Relaxed structures: Zr3IrCoNiAl3

In Zr3IrCoNiAl3, every Co atom was replaced by Cu, Zn or Rh. Each began in the structure of Zr3IrCoNiAl3, and the atoms and the lattice relaxed within its symmetry.

Zr3IrCoNiAl3 (P-6), relaxed in r2SCAN (our DFT code):
{"group": "P-6", "cell": {"a": 6.994, "c": 3.447}, "sites": [["Al", "3k", 0.0868, 0.4203, 0.5], ["Co", "1b", 0, 0, 0.5], ["Ir", "1f", "2/3", "1/3", 0.5], ["Ni", "1c", "1/3", "2/3", 0], ["Zr", "3j", 0.3225, 0.2512, 0]]}

Zr3IrCoNiAl3 (P-6), relaxed in PBEsol (our DFT code):
{"group": "P-6", "cell": {"a": 6.955, "c": 3.426}, "sites": [["Al", "3k", 0.085, 0.4183, 0.5], ["Co", "1b", 0, 0, 0.5], ["Ir", "1f", "2/3", "1/3", 0.5], ["Ni", "1c", "1/3", "2/3", 0], ["Zr", "3j", 0.322, 0.2519, 0]]}

Zr3IrCoNiAl3 (P-6), relaxed in SOGGA (VASP):
{"group": "P-6", "cell": {"a": 6.953, "c": 3.409}, "sites": [["Al", "3k", 0.0846, 0.418, 0.5], ["Co", "1b", 0, 0, 0.5], ["Ir", "1f", "2/3", "1/3", 0.5], ["Ni", "1c", "1/3", "2/3", 0], ["Zr", "3j", 0.3221, 0.2521, 0]]}

Zr3IrCoNiAl3 (P-6), relaxed in WC (Quantum ESPRESSO):
{"group": "P-6", "cell": {"a": 6.96, "c": 3.429}, "sites": [["Al", "3k", 0.0849, 0.4182, 0.5], ["Co", "1b", 0, 0, 0.5], ["Ir", "1f", "2/3", "1/3", 0.5], ["Ni", "1c", "1/3", "2/3", 0], ["Zr", "3j", 0.3216, 0.2518, 0]]}

Zr3IrCoNiAl3 (P-6), relaxed in TPSS (VASP):
{"group": "P-6", "cell": {"a": 6.997, "c": 3.433}, "sites": [["Al", "3k", 0.0848, 0.4184, 0.5], ["Co", "1b", 0, 0, 0.5], ["Ir", "1f", "2/3", "1/3", 0.5], ["Ni", "1c", "1/3", "2/3", 0], ["Zr", "3j", 0.3216, 0.2523, 0]]}

Zr3IrCoNiAl3 (P-6), relaxed in HSE06 (our DFT code) (doubtful: it relaxed to a cell whose proportions differ from the given one's by over 8%):
{"group": "P-6", "cell": {"a": 7.194, "c": 3.233}, "sites": [["Al", "3k", 0.079, 0.4167, 0.5], ["Co", "1b", 0, 0, 0.5], ["Ir", "1f", "2/3", "1/3", 0.5], ["Ni", "1c", "1/3", "2/3", 0], ["Zr", "3j", 0.3206, 0.2555, 0]]}

Zr3IrCuNiAl3 (P-6), relaxed in PBEsol (our DFT code):
{"group": "P-6", "cell": {"a": 6.959, "c": 3.497}, "sites": [["Al", "3k", 0.0884, 0.4177, 0.5], ["Cu", "1b", 0, 0, 0.5], ["Ir", "1f", "2/3", "1/3", 0.5], ["Ni", "1c", "1/3", "2/3", 0], ["Zr", "3j", 0.3364, 0.2658, 0]]}

Zr3IrCuNiAl3 (P-6), relaxed in SOGGA (VASP):
{"group": "P-6", "cell": {"a": 6.959, "c": 3.479}, "sites": [["Al", "3k", 0.088, 0.4174, 0.5], ["Cu", "1b", 0, 0, 0.5], ["Ir", "1f", "2/3", "1/3", 0.5], ["Ni", "1c", "1/3", "2/3", 0], ["Zr", "3j", 0.3364, 0.2658, 0]]}

Zr3IrCuNiAl3 (P-6), relaxed in WC (Quantum ESPRESSO):
{"group": "P-6", "cell": {"a": 6.95, "c": 3.515}, "sites": [["Al", "3k", 0.0886, 0.418, 0.5], ["Cu", "1b", 0, 0, 0.5], ["Ir", "1f", "2/3", "1/3", 0.5], ["Ni", "1c", "1/3", "2/3", 0], ["Zr", "3j", 0.3361, 0.2657, 0]]}

Zr3IrCuNiAl3 (P-6), relaxed in TPSS (VASP):
{"group": "P-6", "cell": {"a": 7.01, "c": 3.498}, "sites": [["Al", "3k", 0.0881, 0.418, 0.5], ["Cu", "1b", 0, 0, 0.5], ["Ir", "1f", "2/3", "1/3", 0.5], ["Ni", "1c", "1/3", "2/3", 0], ["Zr", "3j", 0.3355, 0.2659, 0]]}

Zr3IrCuNiAl3 (P-6), relaxed in HSE06 (our DFT code):
{"group": "P-6", "cell": {"a": 7.026, "c": 3.483}, "sites": [["Al", "3k", 0.0895, 0.4193, 0.5], ["Cu", "1b", 0, 0, 0.5], ["Ir", "1f", "2/3", "1/3", 0.5], ["Ni", "1c", "1/3", "2/3", 0], ["Zr", "3j", 0.3379, 0.2658, 0]]}

Zr3IrZnNiAl3 (P-6), relaxed in PBEsol (our DFT code):
{"group": "P-6", "cell": {"a": 6.716, "c": 3.814}, "sites": [["Al", "3k", 0.0933, 0.4277, 0.5], ["Ir", "1f", "2/3", "1/3", 0.5], ["Ni", "1c", "1/3", "2/3", 0], ["Zn", "1b", 0, 0, 0.5], ["Zr", "3j", 0.3402, 0.2639, 0]]}

Zr3IrZnNiAl3 (P-6), relaxed in SOGGA (VASP):
{"group": "P-6", "cell": {"a": 6.709, "c": 3.803}, "sites": [["Al", "3k", 0.0934, 0.4276, 0.5], ["Ir", "1f", "2/3", "1/3", 0.5], ["Ni", "1c", "1/3", "2/3", 0], ["Zn", "1b", 0, 0, 0.5], ["Zr", "3j", 0.3402, 0.2634, 0]]}

Zr3IrZnNiAl3 (P-6), relaxed in WC (Quantum ESPRESSO):
{"group": "P-6", "cell": {"a": 6.723, "c": 3.813}, "sites": [["Al", "3k", 0.0934, 0.4275, 0.5], ["Ir", "1f", "2/3", "1/3", 0.5], ["Ni", "1c", "1/3", "2/3", 0], ["Zn", "1b", 0, 0, 0.5], ["Zr", "3j", 0.3399, 0.2642, 0]]}

Zr3IrZnNiAl3 (P-6), relaxed in TPSS (VASP):
{"group": "P-6", "cell": {"a": 6.746, "c": 3.834}, "sites": [["Al", "3k", 0.0937, 0.4284, 0.5], ["Ir", "1f", "2/3", "1/3", 0.5], ["Ni", "1c", "1/3", "2/3", 0], ["Zn", "1b", 0, 0, 0.5], ["Zr", "3j", 0.3393, 0.263, 0]]}

Zr3IrZnNiAl3 (P-6), relaxed in HSE06 (our DFT code):
{"group": "P-6", "cell": {"a": 6.738, "c": 3.849}, "sites": [["Al", "3k", 0.0934, 0.43, 0.5], ["Ir", "1f", "2/3", "1/3", 0.5], ["Ni", "1c", "1/3", "2/3", 0], ["Zn", "1b", 0, 0, 0.5], ["Zr", "3j", 0.341, 0.2629, 0]]}

Zr3IrRhNiAl3 (P-6), relaxed in PBEsol (our DFT code):
{"group": "P-6", "cell": {"a": 7.07, "c": 3.423}, "sites": [["Al", "3k", 0.0856, 0.4187, 0.5], ["Ir", "1f", "2/3", "1/3", 0.5], ["Ni", "1c", "1/3", "2/3", 0], ["Rh", "1b", 0, 0, 0.5], ["Zr", "3j", 0.3334, 0.2638, 0]]}

Zr3IrRhNiAl3 (P-6), relaxed in SOGGA (VASP):
{"group": "P-6", "cell": {"a": 7.065, "c": 3.409}, "sites": [["Al", "3k", 0.0851, 0.4182, 0.5], ["Ir", "1f", "2/3", "1/3", 0.5], ["Ni", "1c", "1/3", "2/3", 0], ["Rh", "1b", 0, 0, 0.5], ["Zr", "3j", 0.3335, 0.2639, 0]]}

Zr3IrRhNiAl3 (P-6), relaxed in WC (Quantum ESPRESSO):
{"group": "P-6", "cell": {"a": 7.075, "c": 3.431}, "sites": [["Al", "3k", 0.0856, 0.4186, 0.5], ["Ir", "1f", "2/3", "1/3", 0.5], ["Ni", "1c", "1/3", "2/3", 0], ["Rh", "1b", 0, 0, 0.5], ["Zr", "3j", 0.3333, 0.2641, 0]]}

Zr3IrRhNiAl3 (P-6), relaxed in TPSS (VASP):
{"group": "P-6", "cell": {"a": 7.115, "c": 3.434}, "sites": [["Al", "3k", 0.0855, 0.4187, 0.5], ["Ir", "1f", "2/3", "1/3", 0.5], ["Ni", "1c", "1/3", "2/3", 0], ["Rh", "1b", 0, 0, 0.5], ["Zr", "3j", 0.3334, 0.2644, 0]]}

Zr3IrRhNiAl3 (P-6), relaxed in HSE06 (our DFT code):
{"group": "P-6", "cell": {"a": 7.12, "c": 3.413}, "sites": [["Al", "3k", 0.0869, 0.4205, 0.5], ["Ir", "1f", "2/3", "1/3", 0.5], ["Ni", "1c", "1/3", "2/3", 0], ["Rh", "1b", 0, 0, 0.5], ["Zr", "3j", 0.3332, 0.2603, 0]]}
